Crystal record: HfNi2Cu (I4/mmm)

The starting structure is a calculated one from the Alexandria database (agm002225958).

How was it computed?
Structure relaxed by r2SCAN in our DFT code. Relaxed separately: the hybrid HSE06 (our DFT code).

Computing times, on virtual CPUs of a shared AMD EPYC server
Method | k-points | One run
r2SCAN (our DFT code) | 13×13×13 | 54 s on 1 CPU
LAK (VASP) | 13×13×13 | not given
r2SCAN-L (VASP) | 13×13×13 | not given
HSE06 (our DFT code) | 11×11×11 | 33 s on 8 CPUs
One run is the wall time to compute the 4-atom cell from scratch, at fixed geometry with those k-points, plus any analysis of its bands, orbitals and charges, which differs between methods.

The properties listed below are for a state with no moment on Ni. The plasma energy is the unscreened one, from the bands' slopes on the Fermi surface, which was sampled on a fine grid of its own, and not on the k-mesh. It is not the plasmon's energy, which is shifted by transitions between bands. Among metals that have been measured, Drude fits to optical data mostly come within 10% of such values for simple and noble metals. They are up to about 40% lower for transition metals and their compounds, and lower still for strongly correlated ones. The mean over directions is a root mean square. Spin-orbit coupling can matter with Hf: in tests on metals with 5d elements, it lowered the plasma energy by 5% typically and 17% at most. The resistivity is only the part that phonons cause in a perfect, ordered crystal, by the Boltzmann equation with harmonic phonons and no thermal expansion. In tests, half of 74 compounds measured 1.1 to 2 times r2SCAN's value, or 1.2 to 2.1 times PBEsol's, in part from their defects. A quarter measured more, carbides often several times as much, and a few about a third less than was computed. Spin-orbit coupling is left out, and can matter with Hf: in tests with Ta, W, Re, Ir and Pt, leaving it out put the resistivity 4 to 36% low. The mean over directions is the inverse of the mean conductivity, and is near a polycrystal's value. HSE06 tends to make a metal's bands too wide and its moments too large, so a GGA is often nearer to measurement.

Where are the atoms?
{"space_group": "I4/mmm (No. 139)", "abc_angstrom": [3.782, 3.782, 7.288], "angles": [90, 90, 90], "sites": [["Ni", "4d", 0, 0.5, 0.25], ["Cu", "2b", 0, 0, 0.5], ["Hf", "2a", 0, 0, 0]]}

What does the calculation predict?
Property | Method and value
Formation energy (eV/atom) | r2SCAN gives −0.343, HSE06 gives −0.337
Volume per atom (Å³) | r2SCAN gives 13.03, HSE06 gives 13.16
Resistivity from phonons at 300 K (mean over directions), in μΩ cm | r2SCAN gives 11.9
Drude plasma energy (mean over directions), in eV | r2SCAN gives 4.62

It has no band gap in r2SCAN. It has none in HSE06 either.

What is known of its stability?
At 0 K, r2SCAN finds no imaginary vibration in a supercell of 500 atoms, though the machine-learned potential MACE-MPA-0 finds a vibration that is very soft or unstable.